Relaxed structures: Ga2O3

Biaxial strain was applied to Ga2O3 in the (100) plane. Positive strain is tensile. The atoms and the rest of the lattice relaxed, so that the only stress is the imposed one.

Ga2O3 (C2/m), relaxed in r2SCAN+D4:
{"group": "C2/m", "cell": {"a": 12.205, "b": 3.031, "c": 5.794, "beta": 103.81}, "sites": [["Ga", "4i", 0.0908, 0, 0.2951], ["Ga", "4i", 0.1589, 0.5, 0.8143], ["O", "4i", 0.0037, 0.5, 0.2444], ["O", "4i", 0.1652, 0, 0.6091], ["O", "4i", 0.1731, 0, 0.0628]]}

Ga2O3 (C2/m), -2.4% biaxial strain in the (100) plane, relaxed in r2SCAN:
{"group": "C2/m", "cell": {"a": 12.557, "b": 2.966, "c": 5.669, "beta": 102.71}, "sites": [["Ga", "4i", 0.0869, 0, 0.291], ["Ga", "4i", 0.1599, 0.5, 0.8142], ["O", "4i", 0.0002, 0.5, 0.7584], ["O", "4i", 0.1644, 0, 0.6031], ["O", "4i", 0.1741, 0, 0.0652]]}

Ga2O3 (C2/m), -2.4% biaxial strain in the (100) plane, relaxed in PBEsol:
{"group": "C2/m", "cell": {"a": 12.587, "b": 2.974, "c": 5.671, "beta": 102.61}, "sites": [["Ga", "4i", 0.0866, 0, 0.2912], ["Ga", "4i", 0.16, 0.5, 0.8139], ["O", "4i", 0.0004, 0.5, 0.7583], ["O", "4i", 0.1653, 0, 0.603], ["O", "4i", 0.1741, 0, 0.0648]]}

Ga2O3 (C2/m), -1.2% biaxial strain in the (100) plane, relaxed in r2SCAN:
{"group": "C2/m", "cell": {"a": 12.406, "b": 3.003, "c": 5.738, "beta": 103.27}, "sites": [["Ga", "4i", 0.0887, 0, 0.2929], ["Ga", "4i", 0.1592, 0.5, 0.8145], ["O", "4i", 0.0018, 0.5, 0.2426], ["O", "4i", 0.1643, 0, 0.6064], ["O", "4i", 0.1737, 0, 0.0643]]}

Ga2O3 (C2/m), -1.2% biaxial strain in the (100) plane, relaxed in PBEsol:
{"group": "C2/m", "cell": {"a": 12.438, "b": 3.011, "c": 5.741, "beta": 103.17}, "sites": [["Ga", "4i", 0.0884, 0, 0.2931], ["Ga", "4i", 0.1593, 0.5, 0.8143], ["O", "4i", 0.0017, 0.5, 0.2426], ["O", "4i", 0.165, 0, 0.6064], ["O", "4i", 0.1737, 0, 0.0639]]}

Ga2O3 (C2/m), +1.2% biaxial strain in the (100) plane, relaxed in r2SCAN:
{"group": "C2/m", "cell": {"a": 12.107, "b": 3.075, "c": 5.878, "beta": 104.33}, "sites": [["Ga", "4i", 0.0922, 0, 0.2966], ["Ga", "4i", 0.1583, 0.5, 0.8142], ["O", "4i", 0.0056, 0.5, 0.2451], ["O", "4i", 0.1642, 0, 0.6114], ["O", "4i", 0.1729, 0, 0.0628]]}

Ga2O3 (C2/m), +1.2% biaxial strain in the (100) plane, relaxed in PBEsol:
{"group": "C2/m", "cell": {"a": 12.124, "b": 3.084, "c": 5.88, "beta": 104.24}, "sites": [["Ga", "4i", 0.0923, 0, 0.2972], ["Ga", "4i", 0.1583, 0.5, 0.8144], ["O", "4i", 0.0057, 0.5, 0.2456], ["O", "4i", 0.1654, 0, 0.6121], ["O", "4i", 0.1727, 0, 0.0619]]}

Ga2O3 (C2/m), +2.4% biaxial strain in the (100) plane, relaxed in r2SCAN:
{"group": "C2/m", "cell": {"a": 11.963, "b": 3.112, "c": 5.948, "beta": 104.83}, "sites": [["Ga", "4i", 0.0938, 0, 0.2982], ["Ga", "4i", 0.1579, 0.5, 0.8137], ["O", "4i", 0.0074, 0.5, 0.2465], ["O", "4i", 0.1641, 0, 0.6132], ["O", "4i", 0.1724, 0, 0.0622]]}

Ga2O3 (C2/m), +2.4% biaxial strain in the (100) plane, relaxed in PBEsol:
{"group": "C2/m", "cell": {"a": 11.975, "b": 3.12, "c": 5.95, "beta": 104.76}, "sites": [["Ga", "4i", 0.0941, 0, 0.299], ["Ga", "4i", 0.1579, 0.5, 0.814], ["O", "4i", 0.0076, 0.5, 0.2472], ["O", "4i", 0.1655, 0, 0.6141], ["O", "4i", 0.172, 0, 0.0611]]}

Ga2O3 (C2/m), +2.4% biaxial strain in the (100) plane, relaxed in r2SCAN+D4:
{"group": "C2/m", "cell": {"a": 11.908, "b": 3.104, "c": 5.933, "beta": 104.85}, "sites": [["Ga", "4i", 0.0944, 0, 0.2987], ["Ga", "4i", 0.1579, 0.5, 0.8138], ["O", "4i", 0.0076, 0.5, 0.2476], ["O", "4i", 0.1653, 0, 0.6136], ["O", "4i", 0.1719, 0, 0.0611]]}

Ga2O3 (C2/m), +2.4% biaxial strain in the (100) plane, other dimensions held, relaxed in r2SCAN:
{"group": "C2/m", "cell": {"a": 12.273, "b": 3.112, "c": 5.947, "beta": 104.12}, "sites": [["Ga", "4i", 0.0909, 0, 0.2962], ["Ga", "4i", 0.158, 0.5, 0.8142], ["O", "4i", 0.0057, 0.5, 0.243], ["O", "4i", 0.16, 0, 0.6112], ["O", "4i", 0.1742, 0, 0.0666]]}

Ga2O3 (C2/m), +2.4% biaxial strain in the (100) plane, other dimensions held, relaxed in PBEsol:
{"group": "C2/m", "cell": {"a": 12.295, "b": 3.12, "c": 5.95, "beta": 104.04}, "sites": [["Ga", "4i", 0.0909, 0, 0.2968], ["Ga", "4i", 0.1579, 0.5, 0.8146], ["O", "4i", 0.0058, 0.5, 0.2431], ["O", "4i", 0.1608, 0, 0.6119], ["O", "4i", 0.174, 0, 0.0657]]}
